Al8Sb7As (Fmm2)

This crystal was built from In8P7As (Fmm2; itself made from InP by substitution) by replacing P by Sb, then replacing In by Al.

Structure relaxed by PBEsol in the program VASP. Also run on that structure: the hybrid PBEsol0 (VASP) and LAK (VASP). Relaxed separately: the machine-learned potential PET-OMAD-S.

Computing times, on virtual CPUs of a shared server
Method | k-points | One run
PBEsol (VASP) | 4×4×4 | 3.7 min on 1 CPU
LAK (VASP) | 4×4×4 | 6.5 min on 2 CPUs
PBEsol0 (VASP) | 2×2×2 | 8.9 min on 2 CPUs
PET-OMAD-S | n/a | under 1 s on 1 CPU
One run is the wall time to compute the 16-atom cell from scratch, at fixed geometry with those k-points, plus any analysis of its bands, orbitals and charges, which differs between methods.

Orthorhombic, Fmm2 (No. 42), with a = 8.639 Å, b = 17.275 Å, c = 12.203 Å
Sb 8c (0, 0.2458, 0.3748), 16e (0.249, 0.1227, 0.1250), 4a (0, 0, 0.8755)
As 4a (0, 0, 0.3750)
Al 8b (1/4, 1/4, 0.0022), 8c (0, 0.1163, 0.2543), 8d (0.237, 0, 0.4930), 8c (0, 0.3735, 0.2505)

Band gap (eV): PBEsol gives 1.04, PBEsol0 gives 2.38, LAK gives 1.65
Formation energy (eV/atom): PBEsol gives −0.144, PET-OMAD-S gives −0.150
Volume per atom (Å³): PBEsol gives 28.46, PET-OMAD-S gives 28.26
Bulk modulus (GPa): PET-OMAD-S gives 53
Harmonic-mean electron mass (m_e): PBEsol gives 0.224
Harmonic-mean hole mass (m_e): PBEsol gives 0.18

In PBEsol the gap is direct; the valence edge is mainly Sb p.

At 0 K, PET-OMAD-S finds no imaginary vibration in a supercell of 32 atoms.